Relaxed structures: HfN

Films of HfN with (001) faces were cut to different thicknesses. Each has the bulk's composition, and bare surfaces. The in-plane lattice was held at the bulk's, and all atoms relaxed.

HfN (Fm-3m), relaxed in PBE:
{"group": "Fm-3m", "cell": {"a": 4.548}, "sites": [["Hf", "4a", 0, 0, 0], ["N", "4b", 0, 0, 0.5]]}

The (001) surface of HfN (Fm-3m), 6.8 Å film, relaxed in PBE:
6
Lattice="3.2158 0 0 0 3.2158 0 0 0 17.5339" pbc="T T F"
N 0 0 6.397
Hf 1.608 1.608 6.629
Hf 0 0 8.767
N 1.608 1.608 8.767
Hf 1.608 1.608 10.905
N 0 0 11.137

The (001) surface of HfN (Fm-3m), 11.3 Å film, relaxed in PBE:
10
Lattice="3.2158 0 0 0 3.2158 0 0 0 22.0678" pbc="T T F"
N 0 0 6.395
Hf 1.608 1.608 6.605
Hf 0 0 8.749
N 1.608 1.608 8.779
N 0 0 11.034
Hf 1.608 1.608 11.034
Hf 0 0 13.319
N 1.608 1.608 13.288
Hf 1.608 1.608 15.463
N 0 0 15.672

The (001) surface of HfN (Fm-3m), 15.9 Å film, relaxed in PBE:
14
Lattice="3.2158 0 0 0 3.2158 0 0 0 26.6018" pbc="T T F"
N 0 0 6.412
Hf 1.608 1.608 6.6
N 1.608 1.608 8.748
Hf 0 0 8.777
N 0 0 11.043
Hf 1.608 1.608 11.02
Hf 0 0 13.301
N 1.608 1.608 13.301
N 0 0 15.559
Hf 1.608 1.608 15.582
Hf 0 0 17.825
N 1.608 1.608 17.854
Hf 1.608 1.608 20.002
N 0 0 20.19

The (001) surface of HfN (Fm-3m), 20.4 Å film, relaxed in PBE:
18
Lattice="3.2158 0 0 0 3.2158 0 0 0 31.1357" pbc="T T F"
N 0 0 6.414
Hf 1.608 1.608 6.609
N 1.608 1.608 8.732
Hf 0 0 8.788
Hf 1.608 1.608 10.987
N 0 0 11.071
Hf 0 0 13.329
N 1.608 1.608 13.264
N 0 0 15.568
Hf 1.608 1.608 15.568
Hf 0 0 17.806
N 1.608 1.608 17.872
N 0 0 20.065
Hf 1.608 1.608 20.149
Hf 0 0 22.347
N 1.608 1.608 22.404
Hf 1.608 1.608 24.527
N 0 0 24.722
